Relaxed structures: PdAl2

In PdAl2, one Pd atom in 16 was replaced by Ru or W. All runs used one cell of 48 atoms, in which the atoms and the lattice relaxed.

PdAl2 (Fm-3m), relaxed in r2SCAN+SOC:
{"group": "Fm-3m", "cell": {"a": 5.901}, "sites": [["Al", "8c", 0.25, 0.25, 0.25], ["Pd", "4a", 0, 0, 0]]}

Ru substituting for Pd in PdAl2 (Fm-3m), 1 in 16, relaxed in r2SCAN:
{"group": "Im-3m", "cell": {"a": 11.799}, "sites": [["Al", "16f", 0.1228, 0.1228, 0.1228], ["Al", "48k", 0.125, 0.3747, 0.3747], ["Pd", "6b", 0, 0, 0.5], ["Pd", "24h", 0, 0.25, 0.25], ["Ru", "2a", 0, 0, 0]]}

Ru substituting for Pd in PdAl2 (Fm-3m), 1 in 16, relaxed in PBEsol:
{"group": "Im-3m", "cell": {"a": 11.771}, "sites": [["Al", "16f", 0.1229, 0.1229, 0.1229], ["Al", "48k", 0.1251, 0.3748, 0.3748], ["Pd", "6b", 0, 0, 0.5], ["Pd", "24h", 0, 0.25, 0.25], ["Ru", "2a", 0, 0, 0]]}

Ru substituting for Pd in PdAl2 (Fm-3m), 1 in 16, relaxed in r2SCAN+SOC:
{"group": "Im-3m", "cell": {"a": 11.797}, "sites": [["Al", "16f", 0.123, 0.123, 0.123], ["Al", "48k", 0.125, 0.3748, 0.3748], ["Pd", "6b", 0, 0, 0.5], ["Pd", "24h", 0, 0.25, 0.25], ["Ru", "2a", 0, 0, 0]]}

W substituting for Pd in PdAl2 (Fm-3m), 1 in 16, relaxed in r2SCAN:
{"group": "Im-3m", "cell": {"a": 11.829}, "sites": [["Al", "16f", 0.1267, 0.1267, 0.1267], ["Al", "48k", 0.1237, 0.3747, 0.3747], ["Pd", "6b", 0, 0, 0.5], ["Pd", "24h", 0, 0.2499, 0.2499], ["W", "2a", 0, 0, 0]]}

W substituting for Pd in PdAl2 (Fm-3m), 1 in 16, relaxed in PBEsol:
{"group": "Im-3m", "cell": {"a": 11.799}, "sites": [["Al", "16f", 0.1267, 0.1267, 0.1267], ["Al", "48k", 0.1238, 0.3747, 0.3747], ["Pd", "6b", 0, 0, 0.5], ["Pd", "24h", 0, 0.2499, 0.2499], ["W", "2a", 0, 0, 0]]}

W substituting for Pd in PdAl2 (Fm-3m), 1 in 16, relaxed in r2SCAN+SOC:
{"group": "Im-3m", "cell": {"a": 11.828}, "sites": [["Al", "16f", 0.1268, 0.1268, 0.1268], ["Al", "48k", 0.1238, 0.3747, 0.3747], ["Pd", "6b", 0, 0, 0.5], ["Pd", "24h", 0, 0.25, 0.25], ["W", "2a", 0, 0, 0]]}
